Relaxed structures from a DFT study of K on Si's site in Si (Fd-3m)

They can include metastable forms and reference structures, such as a clean host or a free molecule. Learned potentials proposed many of the starting structures, and made any amorphous part.

A periodic cell (KSi127, atomic moments summing to 0.4 μB), relaxed in r2SCAN:
128
Lattice="10.8887 -10.8887 0 10.8887 0 10.8887 0 -10.8887 10.8887" pbc="T T T"
K 11.523 -10.169 1.774
Si 7.502 -6.14 2.074
Si 4.765 -3.403 2.07
Si 9.56 -8.198 2.621
Si 2.623 -1.26 2.554
Si 6.122 -7.488 3.43
Si 3.397 -4.76 3.428
Si 11.568 -13.008 3.486
Si 8.749 -10.199 3.497
Si 10.215 -11.552 4.787
Si 12.914 -8.852 4.788
Si 4.762 -6.121 4.782
Si 2.047 -3.447 4.846
Si 7.485 -3.398 4.782
Si 4.808 -0.685 4.843
Si 7.425 -8.837 4.858
Si 10.199 -6.063 4.855
Si 8.845 -12.926 6.129
Si 3.4 -7.483 6.141
Si 6.123 -4.759 6.148
Si 11.555 -15.681 6.179
Si 14.295 -12.933 6.164
Si 6.082 -10.217 6.189
Si 11.565 -10.203 6.164
Si 8.836 -7.472 6.167
Si 10.2 -14.284 7.504
Si 7.489 -11.571 7.506
Si 12.932 -11.569 7.517
Si 4.74 -8.842 7.522
Si 10.2 -8.837 7.519
Si 15.646 -8.839 7.503
Si 2.042 -6.137 7.514
Si 7.476 -6.112 7.529
Si 12.933 -6.127 7.505
Si 4.768 -3.406 7.526
Si 10.206 -3.379 7.522
Si 7.499 -0.679 7.513
Si 11.569 -18.392 8.846
Si 14.286 -15.662 8.875
Si 8.835 -15.643 8.856
Si 6.134 -12.941 8.857
Si 11.563 -12.929 8.869
Si 17.025 -12.924 8.875
Si 3.378 -10.208 8.853
Si 8.842 -10.208 8.87
Si 14.292 -10.201 8.869
Si 6.107 -7.483 8.877
Si 11.571 -7.48 8.871
Si 8.846 -4.744 8.878
Si 10.227 -16.998 10.19
Si 7.48 -14.299 10.236
Si 12.927 -14.291 10.227
Si 4.781 -11.55 10.192
Si 10.205 -11.567 10.231
Si 15.654 -11.565 10.227
Si 1.964 -8.917 10.169
Si 18.359 -8.865 10.19
Si 7.481 -8.843 10.228
Si 12.93 -8.842 10.231
Si 4.741 -6.139 10.247
Si 10.206 -6.118 10.228
Si 15.661 -6.118 10.234
Si 7.502 -3.379 10.248
Si 12.913 -3.418 10.193
Si 10.278 -0.604 10.165
Si 14.22 -18.437 11.55
Si 8.812 -18.338 11.484
Si 3.455 -12.98 11.491
Si 19.801 -12.857 11.549
Si 6.129 -15.656 11.607
Si 11.559 -15.646 11.585
Si 17.01 -15.648 11.591
Si 8.842 -12.932 11.586
Si 14.29 -12.927 11.584
Si 6.127 -10.213 11.585
Si 11.568 -10.205 11.589
Si 17.009 -10.196 11.585
Si 8.845 -7.482 11.585
Si 14.294 -7.479 11.587
Si 11.576 -4.764 11.586
Si 12.921 -17.021 12.927
Si 15.649 -14.287 12.949
Si 7.486 -11.572 12.95
Si 12.931 -11.568 12.948
Si 18.385 -11.559 12.926
Si 4.75 -8.848 12.924
Si 10.205 -8.843 12.948
Si 7.485 -6.122 12.946
Si 10.21 -3.388 12.924
Si 10.202 -14.287 12.952
Si 15.65 -8.839 12.952
Si 12.934 -6.123 12.951
Si 17.002 -18.378 14.292
Si 14.282 -15.659 14.294
Si 8.85 -15.647 14.318
Si 19.74 -15.639 14.292
Si 6.123 -12.923 14.315
Si 11.567 -12.928 14.305
Si 17.022 -12.92 14.293
Si 8.844 -10.206 14.304
Si 14.291 -10.204 14.305
Si 11.569 -7.481 14.305
Si 14.369 -21.093 14.374
Si 11.562 -18.276 14.385
Si 15.649 -17.013 15.654
Si 12.927 -14.296 15.663
Si 18.375 -14.286 15.654
Si 10.206 -11.567 15.665
Si 15.658 -11.565 15.663
Si 7.477 -8.846 15.66
Si 12.931 -8.843 15.665
Si 10.208 -6.115 15.661
Si 14.289 -18.37 17.018
Si 19.726 -18.364 17.004
Si 17.012 -15.65 17.016
Si 8.847 -12.925 17.03
Si 14.299 -12.937 17.006
Si 11.569 -10.206 17.02
Si 17.043 -21.082 17.066
Si 11.579 -15.61 17.076
Si 18.373 -17.01 18.379
Si 15.654 -14.291 18.381
Si 12.941 -11.578 18.362
Si 10.197 -8.834 18.361
Si 19.753 -21.095 19.734
Si 17.006 -18.363 19.743
Si 14.303 -15.66 19.745
Si 11.571 -12.904 19.741

A periodic cell (KSi127, charge +2, atomic moments summing to 0.4 μB), relaxed in r2SCAN:
128
Lattice="10.8887 -10.8887 0 10.8887 0 10.8887 0 -10.8887 10.8887" pbc="T T T"
Si 7.47 -6.105 2.046
Si 4.782 -3.419 2.045
Si 9.924 -8.588 2.34
Si 2.298 -0.957 2.336
Si 11.525 -12.969 3.447
Si 8.808 -10.258 3.447
Si 6.124 -7.489 3.393
Si 3.397 -4.762 3.393
Si 10.205 -11.574 4.801
Si 7.471 -8.835 4.778
Si 12.928 -8.849 4.795
Si 4.768 -6.118 4.755
Si 10.2 -6.105 4.78
Si 2.05 -3.418 4.78
Si 7.482 -3.404 4.758
Si 4.781 -0.687 4.78
Si 11.552 -15.641 6.114
Si 8.835 -12.941 6.138
Si 14.284 -12.921 6.125
Si 6.137 -10.224 6.112
Si 11.567 -10.209 6.144
Si 3.404 -7.482 6.107
Si 8.855 -7.49 6.126
Si 6.125 -4.762 6.122
Si 4.798 -8.83 7.448
Si 2.056 -6.089 7.449
Si 10.208 -14.291 7.494
Si 7.486 -11.569 7.494
Si 12.93 -11.57 7.496
Si 10.206 -8.846 7.496
Si 15.647 -8.849 7.493
Si 7.491 -6.122 7.48
Si 12.928 -6.128 7.494
Si 4.764 -3.396 7.48
Si 10.197 -3.428 7.455
Si 7.462 -0.691 7.457
Si 11.535 -18.315 8.791
Si 8.839 -15.65 8.844
Si 14.291 -15.637 8.844
Si 6.126 -12.936 8.844
Si 11.565 -12.928 8.85
Si 17.008 -12.924 8.847
Si 3.462 -10.242 8.791
Si 8.847 -10.21 8.849
Si 6.139 -7.485 8.844
Si 8.853 -4.768 8.847
Si 14.288 -10.207 8.851
Si 11.569 -7.487 8.851
Si 2.564 -8.326 9.707
Si 9.807 -1.077 9.852
Si 10.211 -16.989 10.219
Si 7.488 -14.288 10.212
Si 12.932 -14.281 10.207
Si 4.787 -11.565 10.22
Si 10.209 -11.566 10.21
Si 15.644 -11.571 10.208
Si 7.495 -8.843 10.207
Si 12.927 -8.849 10.211
Si 18.347 -8.848 10.215
Si 4.793 -6.094 10.191
Si 10.205 -6.132 10.208
Si 15.647 -6.128 10.214
Si 7.463 -3.424 10.193
Si 12.927 -3.427 10.217
K 11.689 -20.976 11.207
Si 8.82 -18.351 11.544
Si 3.426 -12.956 11.547
Si 14.349 -18.316 11.622
Si 6.125 -15.653 11.555
Si 11.57 -15.632 11.568
Si 17.018 -15.645 11.586
Si 19.682 -12.984 11.632
Si 8.848 -12.926 11.566
Si 14.289 -12.928 11.572
Si 6.144 -10.205 11.568
Si 11.568 -10.208 11.569
Si 16.994 -10.209 11.569
Si 8.847 -7.486 11.572
Si 14.287 -7.489 11.567
Si 11.566 -4.781 11.57
Si 12.92 -16.984 12.933
Si 10.207 -14.281 12.931
Si 15.645 -14.29 12.931
Si 7.494 -11.569 12.932
Si 12.928 -11.567 12.928
Si 18.334 -11.569 12.938
Si 4.792 -8.857 12.934
Si 10.208 -8.848 12.927
Si 15.643 -8.846 12.932
Si 7.486 -6.13 12.932
Si 12.93 -6.133 12.932
Si 10.209 -3.439 12.94
Si 14.318 -21.065 14.328
Si 17.018 -18.368 14.301
Si 11.601 -18.347 14.329
Si 19.724 -15.665 14.304
Si 8.852 -15.648 14.284
Si 14.296 -15.646 14.3
Si 6.126 -12.924 14.283
Si 11.572 -12.927 14.288
Si 16.997 -12.941 14.304
Si 8.848 -10.203 14.288
Si 14.288 -10.211 14.288
Si 11.564 -7.488 14.288
Si 10.205 -11.57 15.642
Si 12.932 -8.844 15.642
Si 15.65 -17.014 15.657
Si 12.928 -14.286 15.651
Si 18.37 -14.294 15.657
Si 15.644 -11.566 15.653
Si 7.489 -8.849 15.652
Si 10.209 -6.131 15.654
Si 17.008 -21.079 17.01
Si 14.296 -18.368 17.023
Si 19.728 -18.369 17.012
Si 11.588 -15.657 17.008
Si 17.01 -15.653 17.016
Si 8.849 -12.928 17.002
Si 14.294 -12.934 17.012
Si 11.568 -10.207 16.99
Si 10.215 -8.855 18.35
Si 18.372 -17.014 18.378
Si 15.649 -14.292 18.378
Si 12.919 -11.561 18.351
Si 19.692 -21.063 19.699
Si 17.005 -18.368 19.732
Si 14.295 -15.657 19.733
Si 11.598 -12.975 19.698

A periodic cell (KSi53, charge -1), relaxed in r2SCAN:
54
Lattice="8.1665 -8.1665 0 8.1665 0 8.1665 0 -8.1665 8.1665" pbc="T T T"
Si 1.971 -0.574 2.049
Si 4.773 -3.384 2.088
Si 7.429 -6.074 2.266
Si 8.812 -10.091 3.394
Si 6.076 -7.456 3.498
Si 3.373 -4.712 3.454
Si 2.011 -3.273 4.732
Si 7.455 -8.814 4.808
Si 10.204 -6.083 4.812
Si 7.45 -3.355 4.84
Si 4.683 -0.632 4.753
Si 4.69 -6.043 4.876
Si 8.827 -12.809 6.022
Si 3.424 -7.565 6.117
Si 6.113 -10.211 6.17
Si 11.563 -10.181 6.178
Si 8.836 -7.458 6.164
Si 6.111 -4.727 6.222
Si 2.754 -5.423 6.725
Si 6.786 -1.356 6.729
Si 7.492 -11.569 7.506
Si 4.758 -8.862 7.528
Si 10.197 -8.819 7.51
Si 7.485 -6.107 7.521
Si 12.944 -6.098 7.516
Si 10.238 -3.374 7.533
Si 4.759 -3.354 7.576
K 8.688 -15.471 7.838
Si 6.168 -12.951 8.892
Si 11.547 -12.914 8.86
Si 8.833 -10.189 8.875
Si 3.361 -10.146 8.923
Si 14.3 -10.133 8.879
Si 6.104 -7.465 8.877
Si 11.562 -7.451 8.875
Si 8.838 -4.722 8.876
Si 10.183 -11.578 10.212
Si 7.458 -8.838 10.231
Si 12.946 -8.794 10.226
Si 4.718 -6.102 10.212
Si 10.209 -6.076 10.228
Si 7.482 -3.326 10.21
Si 14.269 -12.883 11.534
Si 11.577 -10.207 11.538
Si 11.492 -15.604 11.575
Si 8.848 -12.895 11.646
Si 6.103 -10.17 11.634
Si 8.838 -7.462 11.567
Si 12.926 -11.546 12.935
Si 10.215 -8.852 12.889
Si 7.463 -6.073 12.889
Si 14.199 -15.588 14.206
Si 11.59 -12.895 14.34
Si 8.92 -10.227 14.287

A periodic cell (KSi53, charge -1), relaxed in r2SCAN:
54
Lattice="8.1665 -8.1665 0 8.1665 0 8.1665 0 -8.1665 8.1665" pbc="T T T"
Si 7.223 -6.038 2.043
Si 4.554 -3.295 2.126
Si 2.652 -1.352 2.513
Si 8.808 -10.236 3.391
Si 6.073 -7.503 3.392
Si 3.295 -4.787 3.45
Si 7.467 -8.846 4.683
Si 10.165 -6.187 4.662
Si 7.472 -3.438 4.695
Si 4.7 -6.128 4.766
Si 1.94 -3.444 4.819
Si 4.824 -0.668 4.862
Si 6.125 -10.243 6.049
Si 11.544 -10.236 6.121
Si 3.392 -7.57 6.055
Si 8.821 -7.513 6.078
Si 6.103 -4.77 6.092
Si 8.762 -12.957 6.169
Si 2.756 -5.441 6.722
Si 4.793 -8.864 7.396
Si 7.476 -6.133 7.428
Si 10.122 -3.448 7.362
Si 7.407 -11.586 7.493
Si 10.182 -8.858 7.451
Si 12.873 -6.114 7.455
Si 4.846 -3.317 7.464
Si 7.635 -0.545 7.555
Si 3.359 -10.238 8.627
Si 11.694 -12.841 8.799
Si 8.812 -10.223 8.814
Si 14.374 -10.109 8.778
Si 6.127 -7.51 8.802
Si 11.536 -7.495 8.826
Si 8.824 -4.776 8.815
Si 5.964 -12.863 8.86
K 9.822 -15.329 9.061
Si 10.195 -11.608 10.134
Si 7.473 -3.385 10.148
Si 7.46 -8.868 10.191
Si 12.92 -8.86 10.159
Si 4.783 -6.138 10.166
Si 10.174 -6.138 10.178
Si 8.805 -12.981 11.479
Si 14.302 -12.939 11.536
Si 11.538 -10.237 11.503
Si 11.676 -15.702 11.61
Si 6.087 -10.203 11.575
Si 8.816 -7.495 11.554
Si 12.9 -11.594 12.865
Si 10.172 -8.899 12.874
Si 7.456 -6.14 12.929
Si 11.514 -12.974 14.197
Si 8.753 -10.19 14.254
Si 14.331 -15.66 14.377

A periodic cell (KSi53, charge -1), relaxed in r2SCAN:
54
Lattice="8.1665 -8.1665 0 8.1665 0 8.1665 0 -8.1665 8.1665" pbc="T T T"
K 8.004 -8.121 0.762
Si 4.832 -3.379 2.056
Si 2.305 -0.818 2.192
Si 7.257 -5.761 2.343
Si 8.877 -10.219 3.375
Si 6.088 -7.475 3.416
Si 3.427 -4.749 3.384
Si 7.526 -8.823 4.714
Si 4.736 -6.137 4.777
Si 10.245 -6.101 4.756
Si 2.032 -3.418 4.752
Si 7.502 -3.33 4.847
Si 4.792 -0.66 4.791
Si 8.915 -12.972 6.141
Si 6.168 -10.184 6.09
Si 11.573 -10.22 6.108
Si 8.874 -7.47 6.104
Si 6.125 -4.772 6.119
Si 3.37 -7.441 6.159
Si 6.736 -1.457 6.678
Si 7.544 -11.552 7.433
Si 4.798 -8.817 7.439
Si 10.219 -8.851 7.455
Si 7.499 -6.127 7.459
Si 12.957 -6.107 7.488
Si 4.64 -3.535 7.468
Si 10.27 -3.398 7.503
Si 1.876 -6.302 7.556
Si 11.448 -13.058 8.793
Si 6.166 -12.889 8.795
Si 14.145 -10.366 8.794
Si 3.483 -10.192 8.822
Si 8.861 -10.199 8.844
Si 6.141 -7.479 8.842
Si 11.574 -7.478 8.824
Si 8.869 -4.765 8.825
Si 10.225 -11.58 10.174
Si 12.939 -8.856 10.161
Si 7.5 -8.839 10.195
Si 4.76 -6.114 10.173
Si 10.225 -6.119 10.197
Si 7.488 -3.397 10.158
Si 14.309 -12.926 11.539
Si 11.584 -10.204 11.547
Si 11.612 -15.61 11.6
Si 8.907 -12.857 11.645
Si 6.164 -10.176 11.604
Si 8.862 -7.483 11.566
Si 12.964 -11.553 12.9
Si 10.242 -8.835 12.92
Si 7.507 -6.103 12.914
Si 14.293 -15.607 14.27
Si 11.615 -12.908 14.289
Si 8.94 -10.194 14.325

A periodic cell (KSi127, charge +1), relaxed in r2SCAN:
128
Lattice="10.8887 -10.8887 0 10.8887 0 10.8887 0 -10.8887 10.8887" pbc="T T T"
Si 7.469 -6.116 2.054
Si 4.786 -3.424 2.058
Si 9.854 -8.587 2.322
Si 2.41 -1.137 2.459
Si 11.489 -13.001 3.444
Si 8.782 -10.279 3.432
Si 6.115 -7.497 3.397
Si 3.398 -4.778 3.398
Si 10.194 -11.578 4.796
Si 12.919 -8.864 4.767
Si 7.472 -8.841 4.773
Si 4.759 -6.135 4.763
Si 10.208 -6.101 4.78
Si 2.055 -3.42 4.777
Si 7.497 -3.405 4.762
Si 4.817 -0.689 4.803
Si 11.564 -15.647 6.119
Si 8.826 -12.953 6.136
Si 14.297 -12.929 6.125
Si 6.138 -10.222 6.113
Si 11.565 -10.217 6.134
Si 3.398 -7.498 6.124
Si 8.855 -7.49 6.118
Si 6.127 -4.768 6.115
Si 10.204 -14.298 7.482
Si 7.481 -11.576 7.484
Si 12.931 -11.576 7.484
Si 15.644 -8.851 7.478
Si 4.787 -8.849 7.464
Si 10.206 -8.849 7.484
Si 2.044 -6.119 7.474
Si 7.496 -6.121 7.476
Si 12.925 -6.13 7.479
Si 4.769 -3.404 7.479
Si 10.215 -3.39 7.491
Si 7.495 -0.681 7.489
Si 11.504 -18.344 8.803
Si 8.832 -15.652 8.84
Si 14.294 -15.649 8.84
Si 6.118 -12.941 8.844
Si 11.563 -12.934 8.839
Si 17.02 -12.93 8.842
Si 3.437 -10.252 8.795
Si 8.846 -10.217 8.84
Si 14.289 -10.212 8.844
Si 6.137 -7.486 8.836
Si 11.567 -7.489 8.844
Si 8.853 -4.756 8.841
Si 2.632 -8.239 9.58
Si 10.201 -16.994 10.208
Si 7.486 -14.288 10.201
Si 12.936 -14.285 10.192
Si 4.778 -11.565 10.212
Si 10.209 -11.571 10.2
Si 15.649 -11.577 10.196
Si 12.928 -8.85 10.2
Si 18.35 -8.877 10.177
Si 7.497 -8.843 10.193
Si 4.839 -6.058 10.184
Si 10.203 -6.128 10.197
Si 15.642 -6.127 10.205
Si 7.505 -3.385 10.201
Si 12.892 -3.412 10.188
Si 10.228 -0.623 10.279
Si 8.791 -18.357 11.511
Si 3.428 -12.987 11.523
Si 19.754 -12.907 11.531
Si 14.399 -18.27 11.557
Si 6.128 -15.659 11.555
Si 11.568 -15.636 11.556
Si 17.059 -15.609 11.568
Si 8.849 -12.932 11.562
Si 14.29 -12.931 11.564
Si 6.149 -10.212 11.56
Si 11.568 -10.21 11.563
Si 16.998 -10.213 11.565
Si 8.849 -7.488 11.566
Si 14.286 -7.491 11.567
Si 11.565 -4.779 11.568
K 12.277 -20.628 11.778
Si 12.93 -17 12.903
Si 10.211 -14.285 12.924
Si 15.65 -14.297 12.916
Si 7.499 -11.571 12.927
Si 12.93 -11.57 12.922
Si 18.345 -11.603 12.901
Si 4.786 -8.853 12.906
Si 15.643 -8.855 12.924
Si 10.209 -8.848 12.923
Si 7.484 -6.126 12.918
Si 12.925 -6.135 12.926
Si 10.176 -3.429 12.896
Si 14.354 -21.093 14.342
Si 11.583 -18.354 14.301
Si 17.013 -18.374 14.289
Si 8.856 -15.651 14.282
Si 14.291 -15.655 14.286
Si 19.728 -15.666 14.294
Si 6.142 -12.929 14.291
Si 11.57 -12.927 14.288
Si 16.994 -12.941 14.293
Si 8.853 -10.207 14.29
Si 14.287 -10.213 14.29
Si 11.565 -7.49 14.292
Si 15.646 -17.019 15.644
Si 12.931 -14.29 15.644
Si 18.362 -14.301 15.644
Si 10.209 -11.57 15.649
Si 7.488 -8.847 15.645
Si 12.928 -8.85 15.645
Si 15.646 -11.57 15.651
Si 10.209 -6.128 15.652
Si 17.04 -21.086 17.036
Si 14.286 -18.378 17.006
Si 19.734 -18.378 17.014
Si 17.005 -15.659 17.013
Si 11.578 -15.637 17.023
Si 8.853 -12.928 17.015
Si 14.283 -12.93 17.016
Si 11.57 -10.207 17.008
Si 18.366 -17.022 18.37
Si 15.641 -14.296 18.371
Si 12.9 -11.584 18.373
Si 10.186 -8.878 18.368
Si 16.998 -18.376 19.729
Si 14.28 -15.655 19.733
Si 19.753 -21.14 19.762
Si 11.521 -12.889 19.777

A periodic cell (KSi53, charge +1), relaxed in r2SCAN:
54
Lattice="8.1665 -8.1665 0 8.1665 0 8.1665 0 -8.1665 8.1665" pbc="T T T"
Si 4.744 -3.422 2.066
Si 7.246 -6.019 2.224
Si 2.236 -1.071 2.445
Si 6.118 -7.593 3.431
Si 3.395 -4.818 3.403
Si 8.765 -10.328 3.526
Si 4.792 -6.135 4.748
Si 7.457 -8.901 4.822
Si 10.163 -6.15 4.765
Si 7.487 -3.392 4.755
Si 4.761 -0.697 4.756
Si 2.113 -3.541 4.887
Si 3.434 -7.514 6.044
Si 8.703 -12.954 6.129
Si 8.82 -7.509 6.138
Si 6.132 -4.756 6.123
Si 6.047 -10.244 6.156
Si 11.583 -10.205 6.151
Si 2.717 -5.38 6.685
Si 7.377 -0.735 7.435
Si 7.427 -11.576 7.509
Si 10.19 -8.862 7.48
Si 4.711 -8.848 7.501
Si 12.87 -6.154 7.481
Si 7.467 -6.131 7.478
Si 10.153 -3.422 7.495
Si 4.858 -3.321 7.495
K 9.626 -15.29 8.704
Si 6.062 -12.959 8.83
Si 11.652 -12.829 8.795
Si 8.817 -10.214 8.836
Si 6.105 -7.498 8.834
Si 3.372 -10.253 8.85
Si 14.336 -10.177 8.919
Si 11.54 -7.517 8.86
Si 8.816 -4.787 8.866
Si 10.192 -11.585 10.158
Si 7.465 -8.851 10.193
Si 12.892 -8.878 10.222
Si 4.727 -6.139 10.161
Si 10.187 -6.147 10.2
Si 7.46 -3.451 10.24
Si 8.853 -12.947 11.544
Si 11.567 -15.643 11.593
Si 14.223 -12.964 11.577
Si 6.122 -10.213 11.559
Si 11.523 -10.243 11.568
Si 8.822 -7.498 11.561
Si 12.873 -11.596 12.934
Si 10.182 -8.857 12.91
Si 7.43 -6.162 12.903
Si 14.257 -15.662 14.305
Si 11.514 -12.949 14.302
Si 8.833 -10.184 14.315

A periodic cell (KSi127, charge +1), relaxed in r2SCAN:
128
Lattice="10.8887 -10.8887 0 10.8887 0 10.8887 0 -10.8887 10.8887" pbc="T T T"
Si 7.478 -6.12 2.064
Si 4.805 -3.423 2.068
Si 9.953 -8.699 2.22
Si 2.419 -1.14 2.496
Si 8.803 -10.274 3.431
Si 6.127 -7.499 3.409
Si 3.409 -4.77 3.408
Si 11.491 -13.005 3.468
Si 10.196 -11.578 4.806
Si 12.93 -8.86 4.773
Si 7.495 -8.843 4.773
Si 4.77 -6.13 4.768
Si 10.222 -6.118 4.772
Si 2.065 -3.426 4.796
Si 7.51 -3.409 4.774
Si 4.828 -0.691 4.808
Si 11.585 -15.659 6.147
Si 14.306 -12.926 6.136
Si 6.17 -10.229 6.113
Si 11.576 -10.218 6.139
Si 3.42 -7.498 6.135
Si 8.871 -7.493 6.126
Si 6.136 -4.767 6.125
Si 8.84 -12.957 6.15
Si 10.218 -14.302 7.497
Si 7.499 -11.58 7.5
Si 12.939 -11.575 7.497
Si 10.222 -8.851 7.496
Si 4.83 -8.848 7.451
Si 15.65 -8.849 7.488
Si 2.064 -6.141 7.507
Si 7.514 -6.116 7.481
Si 12.935 -6.128 7.493
Si 4.776 -3.401 7.488
Si 10.229 -3.384 7.504
Si 7.493 -0.686 7.495
Si 11.489 -18.345 8.824
Si 3.469 -10.213 8.784
Si 6.158 -7.481 8.841
Si 8.835 -15.645 8.854
Si 14.307 -15.646 8.855
Si 6.123 -12.934 8.859
Si 11.575 -12.935 8.854
Si 17.024 -12.933 8.857
Si 8.86 -10.214 8.855
Si 14.296 -10.211 8.856
Si 11.579 -7.488 8.858
Si 8.868 -4.753 8.853
Si 2.674 -8.159 9.523
Si 10.194 -16.989 10.224
Si 7.496 -14.278 10.216
Si 12.945 -14.285 10.207
Si 4.779 -11.551 10.219
Si 10.223 -11.568 10.212
Si 15.654 -11.577 10.21
Si 12.937 -8.851 10.215
Si 18.344 -8.862 10.191
Si 7.51 -8.84 10.206
Si 4.857 -6.054 10.191
Si 10.216 -6.127 10.211
Si 15.647 -6.123 10.217
Si 7.514 -3.387 10.212
Si 12.905 -3.405 10.207
Si 10.17 -0.64 10.265
Si 8.802 -18.365 11.531
Si 3.443 -12.98 11.545
K 12.428 -20.749 11.603
Si 14.404 -18.265 11.554
Si 6.143 -15.66 11.561
Si 11.577 -15.641 11.569
Si 17.074 -15.612 11.583
Si 8.865 -12.928 11.576
Si 14.3 -12.935 11.581
Si 19.743 -12.919 11.569
Si 6.158 -10.208 11.572
Si 11.581 -10.211 11.581
Si 17.004 -10.214 11.577
Si 8.861 -7.486 11.58
Si 14.294 -7.49 11.58
Si 11.576 -4.776 11.583
Si 12.941 -17.008 12.911
Si 10.222 -14.287 12.937
Si 15.661 -14.301 12.931
Si 7.512 -11.567 12.937
Si 12.942 -11.572 12.937
Si 18.343 -11.601 12.926
Si 15.65 -8.854 12.937
Si 4.79 -8.847 12.911
Si 10.223 -8.846 12.936
Si 7.498 -6.128 12.935
Si 12.936 -6.134 12.941
Si 10.185 -3.433 12.917
Si 11.591 -18.387 14.277
Si 17.017 -18.372 14.3
Si 8.867 -15.657 14.291
Si 14.296 -15.656 14.297
Si 19.738 -15.668 14.316
Si 6.159 -12.929 14.301
Si 11.581 -12.929 14.302
Si 16.998 -12.944 14.312
Si 8.865 -10.204 14.303
Si 14.298 -10.214 14.306
Si 11.577 -7.489 14.308
Si 14.365 -21.087 14.352
Si 15.654 -17.014 15.655
Si 12.94 -14.29 15.658
Si 18.371 -14.301 15.659
Si 10.22 -11.57 15.66
Si 15.656 -11.57 15.668
Si 7.495 -8.847 15.653
Si 12.943 -8.846 15.658
Si 10.224 -6.127 15.671
Si 17.045 -21.083 17.044
Si 14.295 -18.374 17.016
Si 19.738 -18.375 17.021
Si 17.013 -15.657 17.028
Si 11.588 -15.646 17.028
Si 8.863 -12.928 17.027
Si 14.29 -12.927 17.032
Si 11.579 -10.203 17.017
Si 18.375 -17.018 18.382
Si 15.65 -14.291 18.383
Si 12.919 -11.566 18.388
Si 10.189 -8.874 18.371
Si 16.999 -18.367 19.737
Si 14.289 -15.648 19.746
Si 19.732 -21.118 19.756
Si 11.544 -12.877 19.792

A periodic cell (KSi53, charge +1), relaxed in r2SCAN:
54
Lattice="8.1665 -8.1665 0 8.1665 0 8.1665 0 -8.1665 8.1665" pbc="T T T"
Si 4.775 -3.395 2.082
Si 7.35 -5.934 2.313
Si 2.189 -0.85 2.298
Si 6.142 -7.535 3.431
Si 3.412 -4.787 3.414
Si 8.825 -10.25 3.46
Si 7.498 -8.863 4.8
Si 4.795 -6.116 4.764
Si 10.215 -6.101 4.804
Si 2.087 -3.459 4.825
Si 7.453 -3.335 4.832
Si 4.745 -0.68 4.769
Si 8.736 -12.916 6.097
Si 3.433 -7.513 6.079
Si 8.854 -7.482 6.14
Si 6.104 -10.205 6.152
Si 11.586 -10.217 6.17
Si 6.117 -4.751 6.17
Si 6.931 -1.306 6.812
Si 2.558 -5.551 6.891
Si 7.468 -11.551 7.514
Si 4.759 -8.83 7.505
Si 10.216 -8.845 7.486
Si 7.492 -6.118 7.485
Si 12.953 -6.129 7.508
Si 10.249 -3.41 7.516
Si 4.771 -3.398 7.562
K 8.789 -15.687 8.227
Si 6.128 -7.473 8.849
Si 11.581 -7.491 8.847
Si 8.861 -4.768 8.846
Si 6.133 -12.932 8.871
Si 11.562 -12.91 8.885
Si 3.414 -10.194 8.87
Si 8.849 -10.196 8.852
Si 14.321 -10.213 8.874
Si 10.195 -11.553 10.212
Si 7.48 -8.842 10.195
Si 12.964 -8.832 10.187
Si 4.751 -6.129 10.194
Si 10.229 -6.121 10.192
Si 7.517 -3.406 10.203
Si 14.275 -12.915 11.54
Si 11.605 -10.208 11.54
Si 8.854 -7.481 11.534
Si 11.563 -15.596 11.597
Si 8.887 -12.881 11.635
Si 6.131 -10.173 11.588
Si 12.94 -11.562 12.926
Si 10.242 -8.833 12.858
Si 7.469 -6.128 12.859
Si 14.271 -15.612 14.241
Si 11.61 -12.921 14.319
Si 8.982 -10.218 14.26
